Relaxed structures: CdHgSSe

In CdHgSSe, one Cd atom in 8 (site 1 of 2) was replaced by Mg or Bi. All runs used one cell of 32 atoms, in which the atoms and the lattice relaxed.

CdHgSSe (Pm), relaxed in r2SCAN:
{"group": "Pm", "cell": {"a": 6.954, "b": 4.267, "c": 7.391, "beta": 90.0}, "sites": [["Cd", "1a", 0.4891, 0, 0.6748], ["Cd", "1b", 0.5072, 0.5, 0.1587], ["Hg", "1a", 0.9922, 0, 0.3253], ["Hg", "1b", 0.0102, 0.5, 0.8412], ["S", "1b", 0.3798, 0.5, 0.8352], ["S", "1b", 0.8747, 0.5, 0.1646], ["Se", "1a", 0.3775, 0, 0.3316], ["Se", "1a", 0.8727, 0, 0.6686]]}

CdHgSSe (Pm), relaxed in PBEsol:
{"group": "Pm", "cell": {"a": 6.896, "b": 4.226, "c": 7.334, "beta": 90.01}, "sites": [["Cd", "1a", 0.5105, 0, 0.6753], ["Cd", "1b", 0.4924, 0.5, 0.1585], ["Hg", "1a", 0.0081, 0, 0.3247], ["Hg", "1b", 0.9899, 0.5, 0.8415], ["S", "1b", 0.1251, 0.5, 0.1642], ["S", "1b", 0.6207, 0.5, 0.8356], ["Se", "1a", 0.127, 0, 0.6679], ["Se", "1a", 0.6228, 0, 0.3322]]}

Mg substituting for Cd (site 1 of 2) in CdHgSSe (Pm), 1 in 8, relaxed in r2SCAN:
32
Lattice="-6.9387 0 7.3792 6.9328 0 7.3737 6.9358 8.5205 -0.0027" pbc="T T T"
S 4.298 6.383 1.218
Se 0.878 0.01 2.437
Cd 3.547 4.252 2.41
Se -2.602 0.002 4.924
Hg 0.079 0.012 4.98
Se 4.274 0.055 4.964
Hg 0.079 4.248 4.98
Se 4.274 4.206 4.964
Hg 6.947 4.259 4.98
Cd -3.516 2.13 6.204
S 0.942 2.13 6.169
Mg 3.407 2.13 6.224
S 0.866 6.397 6.158
Cd 3.423 6.392 6.197
S 7.801 6.383 6.155
Cd 10.358 6.389 6.194
Hg -0.054 2.13 8.541
S 4.265 2.13 8.527
Hg 6.838 2.13 8.526
Hg -0.07 6.387 8.548
Hg 6.865 6.393 8.545
S -2.621 2.13 8.589
S 4.295 6.398 8.595
Cd -3.392 0.009 9.789
Cd 3.544 0.007 9.766
Se 0.877 4.262 9.834
Cd 3.544 4.253 9.766
Se 7.811 4.25 9.81
Se 7.812 8.518 9.831
Se 4.331 4.258 12.297
Hg 0.009 0.001 12.359
S 0.867 2.13 13.53

Mg substituting for Cd (site 1 of 2) in CdHgSSe (Pm), 1 in 8, relaxed in PBEsol:
32
Lattice="-6.8817 0 7.3237 6.8779 0 7.3202 6.8798 8.4429 -0.0018" pbc="T T T"
S 4.267 6.326 1.205
Se 0.87 0.008 2.423
Cd 3.516 4.215 2.385
Se -2.58 0.001 4.886
Hg 0.079 0.008 4.946
Se 4.248 0.045 4.915
Hg 0.079 4.214 4.946
Se 4.248 4.177 4.915
Hg 6.9 4.22 4.948
S 0.912 2.111 6.125
S 0.859 6.339 6.115
S 7.738 6.325 6.114
Cd -3.488 2.111 6.159
Mg 3.374 2.111 6.183
Cd 3.393 6.332 6.152
Cd 10.273 6.332 6.15
S -2.598 2.111 8.523
Hg -0.053 2.111 8.48
S 4.241 2.111 8.48
Hg 6.79 2.111 8.465
Hg -0.068 6.329 8.482
S 4.265 6.338 8.527
Hg 6.812 6.335 8.48
Cd -3.366 0.007 9.708
Cd 3.514 0.004 9.695
Cd 3.514 4.217 9.695
Se 7.748 4.214 9.743
Se 0.87 4.224 9.764
Se 7.75 8.44 9.762
Se 4.298 4.22 12.206
Hg 0.019 0.001 12.272
S 0.86 2.111 13.434

Bi substituting for Cd (site 1 of 2) in CdHgSSe (Pm), 1 in 8, relaxed in r2SCAN:
32
Lattice="-6.9481 0 7.4666 7.0143 0 7.5293 6.9812 8.6096 0.0314" pbc="T T T"
S 4.314 6.483 1.244
Cd 3.552 4.319 2.392
Se 7.872 8.575 2.536
Se 4.439 4.384 4.94
Hg 0.015 4.38 5.025
Se 11.42 8.53 4.972
Hg 7.268 4.299 5.065
Hg 6.997 8.534 5.057
Se 4.312 8.593 5.059
S 0.754 2.152 6.206
Cd -3.524 2.152 6.313
Bi 3.47 2.152 6.346
S 0.886 6.449 6.275
S 7.867 6.465 6.307
Cd 3.439 6.442 6.352
Cd 10.42 6.472 6.383
S -2.635 2.152 8.716
Hg -0.038 2.152 8.706
S 4.347 6.432 8.742
Hg 6.934 6.439 8.703
Hg -0.047 6.476 8.671
Hg 7.087 2.152 8.79
S 4.45 2.152 8.95
Se 0.907 4.313 9.944
Cd 3.585 8.596 9.89
Cd 3.579 4.337 10.01
Se 7.905 4.34 10.034
Se 7.888 8.601 9.976
Cd 10.56 8.578 10.041
Hg 0.32 0.005 12.531
Se 4.345 4.321 12.557
S 0.917 2.152 13.8

Bi substituting for Cd (site 1 of 2) in CdHgSSe (Pm), 1 in 8, relaxed in PBEsol:
32
Lattice="-6.8982 0 7.394 6.9589 0 7.4515 6.9285 8.5278 0.0288" pbc="T T T"
S 4.29 6.418 1.23
Cd 3.522 4.275 2.365
Se 7.812 8.495 2.507
Se 4.415 4.353 4.887
Se 11.344 8.438 4.916
Hg 0.02 4.337 4.979
Hg 7.186 4.256 5.022
Se 4.286 8.51 5
Hg 6.948 8.454 5.007
S 0.715 2.132 6.147
Cd -3.489 2.132 6.249
S 0.878 6.39 6.212
S 7.806 6.402 6.241
Bi 3.427 2.132 6.284
Cd 3.408 6.386 6.289
Cd 10.336 6.406 6.317
S -2.608 2.132 8.63
Hg -0.039 2.132 8.62
Hg -0.048 6.409 8.585
Hg 6.881 6.382 8.614
Hg 7.025 2.132 8.687
S 4.32 6.374 8.652
S 4.424 2.132 8.856
Cd 3.552 8.516 9.788
Se 0.897 4.272 9.852
Cd 3.544 4.298 9.9
Se 7.843 4.297 9.93
Se 7.826 8.52 9.881
Cd 10.473 8.494 9.928
Hg 0.288 0.008 12.416
Se 4.316 4.281 12.423
S 0.92 2.132 13.659
